Relaxed structures: MgCd2Zn3Se6

The amount of Cl in MgCd2Zn3Se6 was varied, by putting it in place of one Se atom (next to 3 Cd and 1 Zn) in cells of 36, 24 and 12 atoms. In each cell the atoms and the lattice relaxed.

MgCd2Zn3Se6 (Cm), relaxed in r2SCAN+SOC:
{"group": "Cm", "cell": {"a": 15.438, "b": 4.13, "c": 9.859, "beta": 105.38}, "sites": [["Cd", "2a", 0.2746, 0, 0.0607], ["Cd", "2a", 0.3911, 0.5, 0.7732], ["Mg", "2a", 0.4465, 0.5, 0.3871], ["Se", "2a", 0.024, 0, 0.6507], ["Se", "2a", 0.0735, 0, 0.2589], ["Se", "2a", 0.1695, 0.5, 0.9752], ["Se", "2a", 0.2298, 0.5, 0.5889], ["Se", "2a", 0.345, 0, 0.3351], ["Se", "2a", 0.4095, 0, 0.9441], ["Zn", "2a", 0.058, 0.5, 0.1124], ["Zn", "2a", 0.1125, 0.5, 0.7179], ["Zn", "2a", 0.2177, 0, 0.4441]]}

Cl substituting for Se (next to 3 Cd and 1 Zn) in MgCd2Zn3Se6 (Cm), 5.56% Cl, relaxed in r2SCAN:
36
Lattice="-2.5883 0 9.567 7.7636 -6.1098 0.044 7.7636 6.1098 0.044" pbc="T T T"
Se 5.071 -4.044 0.311
Se 5.049 0 0.283
Se 5.071 4.044 0.311
Se 8.991 -3.868 0.715
Se 8.991 3.868 0.715
Cd 1.109 0 2.093
Cd 8.901 -1.618 2.332
Cd 8.901 1.618 2.332
Zn 5.325 -4.087 2.761
Zn 5.235 0 2.77
Zn 5.325 4.087 2.761
Se 6.481 -2.013 3.388
Se 6.481 2.013 3.388
Se 14.306 0 3.454
Se 3.068 0 3.934
Se 10.951 -2.014 4.024
Se 10.951 2.014 4.024
Zn 2.898 -2.048 5.324
Zn 2.898 2.048 5.324
Zn 10.806 0 5.439
Mg 6.991 -2.032 5.897
Mg -0.758 0 5.887
Mg 6.991 2.032 5.897
Se 8.489 0 6.365
Se 8.439 -4.061 6.47
Se 8.439 4.061 6.47
Se 4.661 -2.071 7.07
Se 4.661 2.071 7.07
Se 12.503 0 7.269
Zn 4.367 0 8.322
Zn 4.606 -4.032 8.62
Zn 4.606 4.032 8.62
Cd 9.071 0 8.892
Cd 0.977 -2.038 9.053
Cd 0.977 2.038 9.053
Cl 6.449 0 9.569

Cl substituting for Se (next to 3 Cd and 1 Zn) in MgCd2Zn3Se6 (Cm), 5.56% Cl, relaxed in PBEsol:
36
Lattice="-2.5514 0 9.4952 7.6656 -6.1718 0.0471 7.6656 6.1718 0.0471" pbc="T T T"
Se 5 0 0.284
Se 12.627 -2.084 0.359
Se 12.627 2.084 0.359
Cl 8.872 0 0.47
Se 8.893 -4.08 0.583
Se 8.893 4.08 0.583
Cd 1.118 0 2.127
Cd 8.806 -2.081 2.26
Cd 8.806 2.081 2.26
Zn 5.256 -4.122 2.747
Zn 5.223 0 2.729
Zn 5.256 4.122 2.747
Se 6.418 -2.042 3.344
Se 6.418 2.042 3.344
Se 14.101 0 3.406
Se 3.078 0 3.915
Se 10.776 -2.038 4.002
Se 10.776 2.038 4.002
Zn 2.917 -2.053 5.285
Zn 2.917 2.053 5.285
Zn 10.58 0 5.382
Mg -0.754 0 5.827
Mg 6.92 -2.072 5.858
Mg 6.92 2.072 5.858
Se 8.354 -4.121 6.379
Se 8.324 0 6.4
Se 8.354 4.121 6.379
Se 4.626 -2.076 7.078
Se 4.626 2.076 7.078
Se 12.284 0 7.162
Zn 4.418 0 8.356
Zn 4.484 -4.116 8.495
Zn 4.484 4.116 8.495
Cd 1.05 -2.037 8.918
Cd 8.857 0 8.933
Cd 1.05 2.037 8.918

Cl substituting for Se (next to 3 Cd and 1 Zn) in MgCd2Zn3Se6 (Cm), 5.56% Cl, relaxed in r2SCAN+SOC:
36
Lattice="-2.5897 0 9.5678 7.7603 -6.1094 0.042 7.7603 6.1094 0.042" pbc="T T T"
Se 5.068 -4.043 0.309
Se 5.048 0 0.282
Se 5.068 4.043 0.309
Se 8.988 -3.869 0.712
Se 8.988 3.869 0.712
Cd 1.106 0 2.09
Cd 8.896 -1.616 2.331
Cd 8.896 1.616 2.331
Zn 5.32 -4.087 2.759
Zn 5.233 0 2.769
Zn 5.32 4.087 2.759
Se 6.48 -2.014 3.386
Se 14.297 0 3.45
Se 6.48 2.014 3.386
Se 3.065 0 3.931
Se 10.943 -2.015 4.022
Se 10.943 2.015 4.022
Zn 2.895 -2.046 5.323
Zn 2.895 2.046 5.323
Zn 10.801 0 5.436
Mg 6.987 -2.032 5.897
Mg -0.759 0 5.886
Mg 6.987 2.032 5.897
Se 8.485 0 6.364
Se 8.434 -4.062 6.469
Se 8.434 4.062 6.469
Se 4.658 -2.071 7.07
Se 4.658 2.071 7.07
Se 12.496 0 7.265
Zn 4.366 0 8.322
Zn 4.602 -4.032 8.618
Zn 4.602 4.032 8.618
Cd 9.062 0 8.892
Cd 0.975 -2.037 9.053
Cd 0.975 2.037 9.053
Cl 6.446 0 9.573

Cl substituting for Se (next to 3 Cd and 1 Zn) in MgCd2Zn3Se6 (Cm), 5.56% Cl, relaxed in HSE06:
36
Lattice="-2.6304 0 9.5965 7.7814 -6.229 0.0148 7.7814 6.229 0.0148" pbc="T T T"
Se 5.085 0 0.248
Se 12.84 -2.095 0.279
Se 12.84 2.095 0.279
Cl 9.017 0 0.456
Se 9.044 -4.112 0.559
Se 9.044 4.112 0.559
Cd 1.111 0 2.141
Cd 8.893 -2.119 2.27
Cd 8.893 2.119 2.27
Zn 5.304 -4.164 2.739
Zn 5.274 0 2.732
Zn 5.304 4.164 2.739
Se 6.492 -2.065 3.369
Se 14.305 0 3.383
Se 6.492 2.065 3.369
Se 3.106 0 3.938
Se 10.919 -2.06 3.984
Se 10.919 2.06 3.984
Zn 2.925 -2.072 5.331
Zn 2.925 2.072 5.331
Zn 10.708 0 5.385
Mg 7.001 -2.088 5.891
Mg -0.783 0 5.88
Mg 7.001 2.088 5.891
Se 8.44 -4.156 6.409
Se 8.416 0 6.421
Se 8.44 4.156 6.409
Se 4.694 -2.086 7.113
Se 4.694 2.086 7.113
Se 12.473 0 7.154
Zn 4.452 0 8.417
Zn 4.541 -4.153 8.547
Zn 4.541 4.153 8.547
Cd 1.024 -2.063 9.013
Cd 8.937 0 8.983
Cd 1.024 2.063 9.013

Cl substituting for Se (next to 3 Cd and 1 Zn) in MgCd2Zn3Se6 (Cm), 8.33% Cl, relaxed in r2SCAN:
24
Lattice="-7.7661 -2.0483 -0.0521 0.0032 -8.2052 0.0039 -2.5801 4.0992 9.5867" pbc="T T T"
Cl -6.531 -4.073 0.159
Se -2.72 -6.184 0.288
Se -2.678 -2.031 0.256
Se -6.535 -8.197 0.574
Cd -6.592 -6.042 2.17
Cd -6.64 -2.134 2.159
Zn -2.459 -2.069 2.74
Zn -2.461 -6.149 2.751
Se -1.239 -4.1 3.358
Se -1.266 -0.014 3.366
Se -4.626 -2.061 3.913
Se -4.606 -6.147 3.969
Zn -4.824 -4.086 5.322
Zn -4.806 -0.016 5.303
Mg -8.515 -6.144 5.825
Mg -8.535 -2.07 5.836
Se -7.082 -0.008 6.339
Se -7.069 -4.102 6.389
Se -3.066 -4.058 7.084
Se -3.08 -0.044 7.112
Zn -3.316 2.065 8.342
Zn -3.192 -2.066 8.593
Cd -6.533 -0.008 8.895
Cd -6.751 -4.116 9.009

Cl substituting for Se (next to 3 Cd and 1 Zn) in MgCd2Zn3Se6 (Cm), 8.33% Cl, relaxed in PBEsol:
24
Lattice="-7.7188 -2.0464 -0.0338 0.0017 -8.1922 -0.0007 -2.587 4.0974 9.5126" pbc="T T T"
Se -2.71 -6.169 0.273
Cl -6.496 -4.086 0.302
Se -2.676 -2.03 0.254
Se -6.485 -8.189 0.534
Cd -6.577 -6.122 2.165
Cd -6.605 -2.061 2.159
Zn -2.455 -6.14 2.716
Zn -2.457 -2.058 2.709
Se -1.247 -4.092 3.313
Se -1.264 -0.01 3.321
Se -4.595 -6.13 3.919
Se -4.606 -2.053 3.89
Zn -4.795 -4.082 5.278
Zn -4.786 -0.004 5.265
Mg -8.477 -6.132 5.798
Mg -8.493 -2.062 5.809
Se -7.023 -4.093 6.331
Se -7.042 -0.004 6.306
Se -3.064 -4.06 7.043
Se -3.078 -0.026 7.063
Zn -3.294 2.061 8.321
Zn -3.213 -2.053 8.496
Cd -6.709 -4.102 8.926
Cd -6.551 0 8.857

Cl substituting for Se (next to 3 Cd and 1 Zn) in MgCd2Zn3Se6 (Cm), 8.33% Cl, relaxed in r2SCAN+SOC:
24
Lattice="-7.7664 -2.0476 -0.0516 0.0034 -8.2033 0.0045 -2.5808 4.0975 9.5858" pbc="T T T"
Cl -6.531 -4.068 0.155
Se -2.722 -6.183 0.288
Se -2.679 -2.03 0.255
Se -6.536 -8.194 0.579
Cd -6.592 -6.035 2.173
Cd -6.641 -2.135 2.16
Zn -2.46 -2.069 2.738
Zn -2.461 -6.148 2.751
Se -1.239 -4.1 3.358
Se -1.266 -0.015 3.365
Se -4.626 -2.061 3.912
Se -4.606 -6.146 3.97
Zn -4.823 -4.085 5.323
Zn -4.806 -0.018 5.303
Mg -8.515 -6.143 5.825
Mg -8.535 -2.07 5.836
Se -7.082 -0.009 6.338
Se -7.068 -4.101 6.39
Se -3.066 -4.056 7.084
Se -3.079 -0.045 7.112
Zn -3.317 2.064 8.34
Zn -3.193 -2.066 8.595
Cd -6.534 -0.009 8.894
Cd -6.755 -4.117 9.011

Cl substituting for Se (next to 3 Cd and 1 Zn) in MgCd2Zn3Se6 (Cm), 8.33% Cl, relaxed in HSE06:
24
Lattice="-7.7903 -2.0738 -0.0335 -0.0012 -8.2905 0.0018 -2.6094 4.1427 9.6226" pbc="T T T"
Se -2.702 -2.056 0.244
Se -2.736 -6.236 0.263
Cl -6.548 -4.146 0.308
Se -6.54 -8.296 0.552
Cd -6.652 -6.218 2.202
Cd -6.669 -2.081 2.198
Zn -2.486 -6.213 2.745
Zn -2.481 -2.079 2.74
Se -1.266 -4.14 3.366
Se -1.277 -0.008 3.372
Se -4.65 -2.082 3.946
Se -4.649 -6.211 3.969
Zn -4.854 -4.138 5.347
Zn -4.833 -0.009 5.334
Mg -8.555 -6.207 5.859
Mg -8.565 -2.086 5.866
Se -7.118 -4.145 6.412
Se -7.129 -0.004 6.382
Se -3.078 -4.119 7.119
Se -3.083 -0.026 7.14
Zn -3.315 2.082 8.412
Zn -3.226 -2.083 8.591
Cd -6.599 -0.002 8.947
Cd -6.768 -4.151 9.031

Cl substituting for Se (next to 3 Cd and 1 Zn) in MgCd2Zn3Se6 (Cm), 16.7% Cl, relaxed in r2SCAN:
12
Lattice="0 -4.082 0 -7.7801 2.041 -0.3035 2.2716 0 -9.5428" pbc="T T T"
Cl -4.579 0 -9.592
Se -0.537 -2.041 -9.283
Cd -3.953 -2.041 -7.68
Zn 0.043 -2.041 -6.807
Se 1.319 0 -6.26
Se -2.117 -2.041 -5.639
Zn -2.381 0 -4.304
Mg -6.027 -2.041 -4.008
Se -4.636 0 -3.256
Se -0.613 0 -2.578
Zn -0.912 -2.041 -1.264
Cd -4.23 0 -0.624

Cl substituting for Se (next to 3 Cd and 1 Zn) in MgCd2Zn3Se6 (Cm), 16.7% Cl, relaxed in PBEsol:
12
Lattice="0 -4.0633 0 -7.7291 2.0316 -0.3033 2.253 0 -9.4426" pbc="T T T"
Cl -4.572 0 -9.464
Se -0.549 -2.032 -9.181
Cd -3.915 -2.032 -7.627
Zn 0.053 -2.032 -6.741
Se 1.329 0 -6.217
Se -2.111 -2.032 -5.605
Zn -2.373 0 -4.268
Mg -5.977 -2.032 -3.969
Se -4.593 0 -3.199
Se -0.614 0 -2.561
Zn -0.916 -2.032 -1.255
Cd -4.22 0 -0.583

Cl substituting for Se (next to 3 Cd and 1 Zn) in MgCd2Zn3Se6 (Cm), 16.7% Cl, relaxed in r2SCAN+SOC:
12
Lattice="0 -4.0819 0 -7.7799 2.0409 -0.304 2.2708 0 -9.5415" pbc="T T T"
Cl -4.58 0 -9.591
Se -0.539 -2.041 -9.283
Cd -3.953 -2.041 -7.68
Zn 0.043 -2.041 -6.807
Se 1.319 0 -6.259
Se -2.117 -2.041 -5.639
Zn -2.382 0 -4.303
Mg -6.027 -2.041 -4.008
Se -4.636 0 -3.255
Se -0.613 0 -2.578
Zn -0.912 -2.041 -1.264
Cd -4.23 0 -0.624
